Crystal record: Zr2SeS (P-3m1)

Zr2SeS was modelled from TiSe (P63/mmc) by making a 4 + 4 superlattice of Se and S (0001) planes, then replacing Ti by Zr.

The geometry is from r2SCAN (500 eV cutoff) under symmetry constraints. Single-point runs followed with the hybrid HSE06. Values from PBEsol and the machine-learned potential MACE-MPA-0 follow a separate relaxation.

Computing times, on virtual CPUs of a shared AMD EPYC server
Method | k-points | One run
r2SCAN | 11×11×1 | 82 s on 1 CPU
PBEsol | 11×11×1 | 42 s on 1 CPU
r2SCAN+rVV10 | 11×11×1 | 64 s on 1 CPU
HSE06 | 10×10×1 | 3.1 min on 8 CPUs
MACE-MPA-0 | n/a | under 1 s on 1 CPU
One run is the wall time to compute the 16-atom cell from scratch, at fixed geometry with those k-points, plus any analysis of its bands, orbitals and charges, which differs between methods.

The formation energy's elemental references include the S8 molecule. HSE06 tends to make a metal's bands too wide and its moments too large, so a GGA is often nearer to measurement. The density of states is a broadened average over interpolated bands, and can be 20% or more from the value at the Fermi level itself.

The crystal is trigonal, P-3m1 (No. 164), with a = 3.461 Å, c = 29.023 Å. Its sites are Zr 2c (0, 0, 0.2406), 1a (0, 0, 0), 1b (0, 0, 1/2), 2c (0, 0, 0.1205), 2c (0, 0, 0.3706); S 2d (2/3, 1/3, 0.1807), 2d (1/3, 2/3, 0.0602); Se 2d (1/3, 2/3, 0.3057), 2d (2/3, 1/3, 0.4353).

Property | Method and value
Formation energy (eV/atom) | r2SCAN gives −1.612, PBEsol gives −1.579, MACE-MPA-0 gives −1.420
Volume per atom (Å³) | r2SCAN gives 18.82, PBEsol gives 18.16, MACE-MPA-0 gives 18.91
Bulk modulus (GPa) | MACE-MPA-0 gives 152
Density of states within 0.4 eV of E_F (states/eV per atom) | r2SCAN gives 0.40, HSE06 gives 0.30, PBEsol gives 0.39

It has no band gap in r2SCAN, and the states at the Fermi level are mainly Zr d. It has none in HSE06 either. The tight-binding model GFN1-xTB has no result, as it relaxes the crystal to another structure.

At 0 K, MACE-MPA-0 finds no imaginary vibration in a supercell of 64 atoms.